Relaxed structures: WMoSe3Te

One point defect at a time was put into WMoSe3Te: Se vacancy (site 1 of 3); Se-on-Te antisite; W vacancy. The perfect cell has 24 atoms. Its lattice was held, and the atoms relaxed.

WMoSe3Te (P3m1), relaxed in r2SCAN+D3(BJ) (VASP):
{"group": "P3m1", "cell": {"a": 3.355, "c": 13.322}, "sites": [["Mo", "1c", "2/3", "1/3", 0.2613], ["Se", "1a", 0, 0, 0.3832], ["Se", "1c", "2/3", "1/3", 0.6215], ["Se", "1c", "2/3", "1/3", 0.8686], ["Te", "1a", 0, 0, 0.1202], ["W", "1a", 0, 0, 0.7452]]}

A neutral Se vacancy (site 1 of 3) in WMoSe3Te (P3m1), 24-atom cell, relaxed in r2SCAN+D3(BJ) (VASP):
{"group": "P3m1", "cell": {"a": 6.71, "c": 13.322}, "sites": [["Mo", "1a", 0, 0, 0.2606], ["Mo", "3d", 0, 0.5, 0.2601], ["Se", "1a", 0, 0, 0.6184], ["Se", "1c", "2/3", "1/3", 0.3821], ["Se", "3d", 0.0061, 0.5031, 0.6241], ["Se", "3d", 0.1669, 0.3338, 0.3822], ["Se", "3d", 0.5006, 0.0012, 0.8686], ["Te", "1c", "2/3", "1/3", 0.1191], ["Te", "3d", 0.1662, 0.3325, 0.1191], ["W", "1c", "2/3", "1/3", 0.746], ["W", "3d", 0.1592, 0.3184, 0.7458]]}

A neutral Se vacancy (site 1 of 3) in WMoSe3Te (P3m1), 24-atom cell, relaxed in PBE+D3(BJ) (VASP):
{"group": "P3m1", "cell": {"a": 6.662, "c": 13.012}, "sites": [["Mo", "1a", 0, 0, 0.2608], ["Mo", "3d", 0.0001, 0.5001, 0.26], ["Se", "1a", 0, 0, 0.6134], ["Se", "1c", "2/3", "1/3", 0.3862], ["Se", "3d", 0.0065, 0.5032, 0.6207], ["Se", "3d", 0.167, 0.334, 0.3863], ["Se", "3d", 0.5004, 0.0007, 0.8738], ["Te", "1c", "2/3", "1/3", 0.1142], ["Te", "3d", 0.1661, 0.3322, 0.1141], ["W", "1c", "2/3", "1/3", 0.7469], ["W", "3d", 0.1584, 0.3167, 0.7466]]}

A neutral Se-on-Te antisite in WMoSe3Te (P3m1), 24-atom cell, relaxed in r2SCAN+D3(BJ) (VASP):
{"group": "P3m1", "cell": {"a": 6.71, "c": 13.322}, "sites": [["Mo", "1c", "2/3", "1/3", 0.2594], ["Mo", "3d", 0.1689, 0.3379, 0.2591], ["Se", "1b", "1/3", "2/3", 0.1352], ["Se", "1b", "1/3", "2/3", 0.3838], ["Se", "1c", "2/3", "1/3", 0.6221], ["Se", "1c", "2/3", "1/3", 0.869], ["Se", "3d", 0.1665, 0.333, 0.622], ["Se", "3d", 0.1671, 0.3341, 0.8693], ["Se", "3d", 0.3323, 0.1662, 0.3806], ["Te", "3d", 0.3332, 0.1666, 0.1184], ["W", "1b", "1/3", "2/3", 0.7454], ["W", "3d", 0.3331, 0.1666, 0.7457]]}

A neutral W vacancy in WMoSe3Te (P3m1), 24-atom cell, spin-polarized, relaxed in r2SCAN+D3(BJ) (VASP):
{"group": "P3m1", "cell": {"a": 6.71, "c": 13.322}, "sites": [["Mo", "1b", "1/3", "2/3", 0.2618], ["Mo", "3d", 0.3334, 0.1667, 0.2616], ["Se", "1a", 0, 0, 0.3834], ["Se", "1b", "1/3", "2/3", 0.6239], ["Se", "1b", "1/3", "2/3", 0.8638], ["Se", "3d", 0.3334, 0.1667, 0.6227], ["Se", "3d", 0.3374, 0.1687, 0.8681], ["Se", "3d", 0.5001, 0.0002, 0.3836], ["Te", "1a", 0, 0, 0.1204], ["Te", "3d", 0.0003, 0.5002, 0.1203], ["W", "3d", 0.506, 0.0119, 0.744]]}
